Crystal record: Bi4InGaSb2Te12 (Pm)

This crystal was derived from Bi2InSbTe6 (R3m; itself made from Bi2Te3 by substitution) by replacing 50% of the In by Ga in an ordered pattern.

How was it computed?
VASP relaxed the cell in PBE+D3(BJ), with PBE PAW potentials (Ga_d, In_d, Sb, Te, Bi_d), a 450 eV cutoff, Gaussian smearing of 0.1 eV.

Computing times, on virtual CPUs of a shared server
Method | k-points | One run
PBE+D3(BJ) (VASP) | 8×4×2 | 2.9 min on 16 CPUs
r2SCAN+rVV10 (VASP) | 8×4×2 | 32 min on 16 CPUs
One run is the wall time to compute the 20-atom cell from scratch, at fixed geometry with those k-points, plus any analysis of its bands, orbitals and charges, which differs between methods.

Where are the atoms?
The crystal is monoclinic (Pm). Its primitive cell in fractional coordinates:
a, b, c = 4.291, 7.433, 19.996 Å; α, β, γ = 97.03°, 90°, 90°
Ga 0 0.2984 0.8915
In 0.5 0.7972 0.8975
Sb 0 0.2016 0.6055
Sb 0.5 0.7025 0.6066
Te 0.5 0.1177 0.8244
Te 0 0.5967 0.8218
Te 0 0.0042 0.9885
Te 0.5 0.4891 0.9873
Te 0 0.8972 0.6928
Te 0.5 0.396 0.6902
Te 0 0.1046 0.3121
Te 0.5 0.6048 0.3127
Te 0.5 0.0018 0.5066
Te 0 0.5027 0.5074
Te 0.5 0.8905 0.1816
Te 0 0.3977 0.1831
Bi 0 0.6961 0.0896
Bi 0.5 0.1984 0.0948
Bi 0 0.8021 0.4031
Bi 0.5 0.3007 0.4029

In has 6 Te at 2.93 to 3.10 Å; Ga has 6 Te at 2.76 to 3.10 Å; Bi has 6 Te at 3.04 to 3.24 Å.

What does the calculation predict?
Property | PBE+D3(BJ)
Formation energy (eV/atom) | −0.189
Volume per atom (Å³) | 31.65

It has no band gap in PBE+D3(BJ).